Computed properties of Si2GeP4 (Imma)

Si2GeP4 was derived from Ge3N4 (Fd-3m) by replacing N by P, then replacing 66.7% of the Ge by Si in an ordered pattern.

Method
Our DFT code relaxed the cell in r2SCAN, with our DFT code's soft PAW datasets, plane waves to 500 eV, Gaussian smearing of 0.1 eV. A copy was also relaxed with the hybrid HSE06 (our DFT code) and PBEsol (our DFT code).

Computing times, on virtual CPUs of a shared AMD EPYC server
Method | k-points | One run
r2SCAN (our DFT code) | 6×6×6 | 70 s on 1 CPU
PBEsol (our DFT code) | 6×6×6 | 47 s on 1 CPU
v2-sregTM (VASP) | 6×6×6 | not given
r2SCAN+rVV10 (our DFT code) | 6×6×6 | 46 s on 1 CPU
HSE06 (our DFT code) | 6×6×6 | 52 s on 8 CPUs
HISS (our DFT code) | 6×6×6 | 51 s on 8 CPUs
One run is the wall time to compute the 14-atom cell from scratch, at fixed geometry with those k-points, plus any analysis of its bands, orbitals and charges, which differs between methods.

The formation energy's elemental references include orthorhombic P. HSE06 tends to make a metal's bands too wide and its moments too large, so a GGA is often nearer to measurement. The density of states is a broadened average over interpolated bands, and can be 20% or more from the value at the Fermi level itself.

Structure
The crystal is orthorhombic (Imma). Its primitive cell in POSCAR format:
Si2GeP4
1.0
0 5.0294 5.0294
5.0031 0.0487 4.9807
5.0031 4.9807 0.0487
P Si Ge
8 4 2
Direct
0.8711 0.8875 0.8875
0.3789 0.3625 0.3625
0.896 0.3625 0.3625
0.354 0.8875 0.8875
0.8784 0.8925 0.3506
0.3716 0.3575 0.8994
0.3716 0.8994 0.3575
0.8784 0.3506 0.8925
0.7474 0.7526 0.7526
0.5026 0.4974 0.4974
0.125 0.125 0.125
0.625 0.125 0.125
0.125 0.125 0.625
0.125 0.625 0.125

Properties
Property | r2SCAN | HSE06 | PBEsol
Formation energy (eV/atom) | 0.113 | 0.130 | 0.059
Volume per atom (Å³) | 17.73 | 17.56 | 17.53
Bulk modulus (GPa) | n/a | 108 | 102
Density of states within 0.4 eV of E_F (states/eV per atom) | 0.36 | 0.27 | 0.40
Shear modulus (GPa) | n/a | 38 | 23

It has no band gap in r2SCAN, and the states at the Fermi level are mainly P p. It has none in HSE06 or HISS either.

Stability
At 0 K, r2SCAN finds no imaginary vibration at the zone centre. In r2SCAN it is unstable against its elements.